Relaxed structures: MgSnO3

A uniaxial stress strained MgSnO3 along [11-20]. Positive strain is tensile. The atoms and the rest of the lattice relaxed, so that the only stress is the imposed one.

MgSnO3 (R32), -2.4% uniaxial strain along [11-20], relaxed in PBEsol (VASP):
{"group": "C2", "cell": {"a": 9.188, "b": 5.13, "c": 5.643, "beta": 122.53}, "sites": [["Mg", "4c", 0.1092, 0.002, 0.3196], ["O", "2a", 0, 0.303, 0], ["O", "2b", 0, 0.1978, 0.5], ["O", "4c", 0.1475, 0.6484, 0.4994], ["O", "4c", 0.1526, 0.8501, 0.003], ["Sn", "4c", 0.1023, 0.4991, 0.8053]]}

MgSnO3 (R32), -1.2% uniaxial strain along [11-20], relaxed in PBEsol (VASP):
{"group": "C2", "cell": {"a": 9.144, "b": 5.193, "c": 5.631, "beta": 122.61}, "sites": [["Mg", "4c", 0.1081, 0.001, 0.3203], ["O", "2a", 0, 0.3028, 0], ["O", "2b", 0, 0.2006, 0.5], ["O", "4c", 0.148, 0.6485, 0.4997], ["O", "4c", 0.152, 0.8493, 0.0016], ["Sn", "4c", 0.1023, 0.4996, 0.8061]]}

MgSnO3 (R32), +1.2% uniaxial strain along [11-20], relaxed in PBEsol (VASP):
{"group": "C2", "cell": {"a": 9.066, "b": 5.319, "c": 5.608, "beta": 122.75}, "sites": [["Mg", "4c", 0.1061, 0.9991, 0.322], ["O", "2a", 0, 0.303, 0], ["O", "2b", 0, 0.2056, 0.5], ["O", "4c", 0.1488, 0.6482, 0.5002], ["O", "4c", 0.1509, 0.848, 0.9985], ["Sn", "4c", 0.1023, 0.5004, 0.8076]]}

MgSnO3 (R32), +2.4% uniaxial strain along [11-20], relaxed in PBEsol (VASP):
{"group": "C2", "cell": {"a": 9.032, "b": 5.382, "c": 5.598, "beta": 122.82}, "sites": [["Mg", "4c", 0.1053, 0.9983, 0.323], ["O", "2a", 0, 0.3035, 0], ["O", "2b", 0, 0.2078, 0.5], ["O", "4c", 0.1492, 0.6478, 0.5004], ["O", "4c", 0.1504, 0.8475, 0.9969], ["Sn", "4c", 0.1024, 0.5007, 0.8084]]}

MgSnO3 (R32), +2.4% uniaxial strain along [11-20], other dimensions held, relaxed in PBEsol (VASP):
{"group": "C2", "cell": {"a": 9.103, "b": 5.382, "c": 5.619, "beta": 122.68}, "sites": [["Mg", "4c", 0.1059, 0.9987, 0.323], ["O", "2a", 0, 0.3044, 0], ["O", "2b", 0, 0.2077, 0.5], ["O", "4c", 0.1484, 0.6473, 0.4999], ["O", "4c", 0.1512, 0.8474, 0.9977], ["Sn", "4c", 0.1024, 0.5005, 0.8078]]}
